Relaxed structures: Cu7In6

In Cu7In6, one In atom in 24 (16-fold site) was replaced by Zn or Hg. All runs used one cell of 52 atoms, in which the atoms and the lattice relaxed.

Zn substituting for In (16-fold site) in Cu7In6 (R-3m), 1 in 24, relaxed in r2SCAN:
{"group": "R3m", "cell": {"a": 10.442, "c": 27.058}, "sites": [["Cu", "3a", 0, 0, 0.4962], ["Cu", "9b", 0.0828, 0.1655, 0.5723], ["Cu", "9b", 0.0833, 0.1666, 0.7614], ["Cu", "9b", 0.1634, 0.0817, 0.42], ["Cu", "9b", 0.1683, 0.0841, 0.2445], ["Cu", "9b", 0.17, 0.3401, 0.8348], ["Cu", "18c", 0.0037, 0.2529, 0.911], ["Cu", "18c", 0.085, 0.4155, 0.7575], ["In", "3a", 0, 0, 0.052], ["In", "3a", 0, 0, 0.1591], ["In", "3a", 0, 0, 0.3302], ["In", "3a", 0, 0, 0.6707], ["In", "3a", 0, 0, 0.9431], ["In", "9b", 0.0027, 0.5013, 0.331], ["In", "9b", 0.003, 0.5015, 0.6692], ["In", "9b", 0.1669, 0.3337, 0.3864], ["In", "9b", 0.1676, 0.3352, 0.2798], ["In", "9b", 0.1755, 0.351, 0.1736], ["In", "9b", 0.1823, 0.3645, 0.492], ["Zn", "3a", 0, 0, 0.8422]]}

Zn substituting for In (16-fold site) in Cu7In6 (R-3m), 1 in 24, relaxed in PBEsol:
{"group": "R3m", "cell": {"a": 10.362, "c": 27.032}, "sites": [["Cu", "3a", 0, 0, 0.5036], ["Cu", "9b", 0.007, 0.5035, 0.4985], ["Cu", "9b", 0.082, 0.1639, 0.5797], ["Cu", "9b", 0.084, 0.168, 0.7554], ["Cu", "9b", 0.1656, 0.0828, 0.4275], ["Cu", "9b", 0.1665, 0.0833, 0.2385], ["Cu", "18c", 0.0027, 0.251, 0.9093], ["Cu", "18c", 0.084, 0.414, 0.7558], ["In", "3a", 0, 0, 0.0572], ["In", "3a", 0, 0, 0.3292], ["In", "3a", 0, 0, 0.6696], ["In", "3a", 0, 0, 0.8409], ["In", "3a", 0, 0, 0.9481], ["In", "9b", 0.0006, 0.5003, 0.9468], ["In", "9b", 0.002, 0.501, 0.0536], ["In", "9b", 0.0158, 0.5079, 0.1597], ["In", "9b", 0.0292, 0.5146, 0.8413], ["In", "9b", 0.1678, 0.3356, 0.0023], ["In", "9b", 0.168, 0.3359, 0.6643], ["Zn", "3a", 0, 0, 0.1581]]}

Hg substituting for In (16-fold site) in Cu7In6 (R-3m), 1 in 24, relaxed in r2SCAN:
{"group": "R3m", "cell": {"a": 10.473, "c": 27.084}, "sites": [["Cu", "3a", 0, 0, 0.4986], ["Cu", "9b", 0.0821, 0.1642, 0.5751], ["Cu", "9b", 0.0858, 0.1715, 0.7564], ["Cu", "9b", 0.1634, 0.0817, 0.4221], ["Cu", "9b", 0.1684, 0.0842, 0.2438], ["Cu", "9b", 0.169, 0.338, 0.8339], ["Cu", "18c", 0.0038, 0.2537, 0.9108], ["Cu", "18c", 0.0849, 0.4161, 0.7573], ["Hg", "3a", 0, 0, 0.8407], ["In", "3a", 0, 0, 0.0525], ["In", "3a", 0, 0, 0.1586], ["In", "3a", 0, 0, 0.3307], ["In", "3a", 0, 0, 0.6691], ["In", "3a", 0, 0, 0.945], ["In", "9b", 0.0004, 0.5002, 0.0532], ["In", "9b", 0.0007, 0.5003, 0.3307], ["In", "9b", 0.0014, 0.5007, 0.6695], ["In", "9b", 0.1668, 0.3336, 0.2805], ["In", "9b", 0.1706, 0.3411, 0.1748], ["In", "9b", 0.173, 0.346, 0.492]]}

Hg substituting for In (16-fold site) in Cu7In6 (R-3m), 1 in 24, relaxed in PBEsol:
{"group": "R3m", "cell": {"a": 10.387, "c": 27.068}, "sites": [["Cu", "3a", 0, 0, 0.5016], ["Cu", "9b", 0.0047, 0.5023, 0.4994], ["Cu", "9b", 0.0819, 0.1637, 0.578], ["Cu", "9b", 0.0843, 0.1686, 0.756], ["Cu", "9b", 0.1646, 0.0823, 0.4252], ["Cu", "9b", 0.17, 0.085, 0.2428], ["Cu", "18c", 0.0022, 0.251, 0.9095], ["Cu", "18c", 0.0838, 0.4139, 0.756], ["Hg", "3a", 0, 0, 0.1579], ["In", "3a", 0, 0, 0.0541], ["In", "3a", 0, 0, 0.3309], ["In", "3a", 0, 0, 0.6694], ["In", "3a", 0, 0, 0.8409], ["In", "3a", 0, 0, 0.9468], ["In", "9b", 0, 0.5, 0.9469], ["In", "9b", 0.0006, 0.5003, 0.0532], ["In", "9b", 0.0077, 0.5038, 0.1588], ["In", "9b", 0.0128, 0.5064, 0.8416], ["In", "9b", 0.1671, 0.3342, 0.0025], ["In", "9b", 0.1673, 0.3347, 0.664]]}
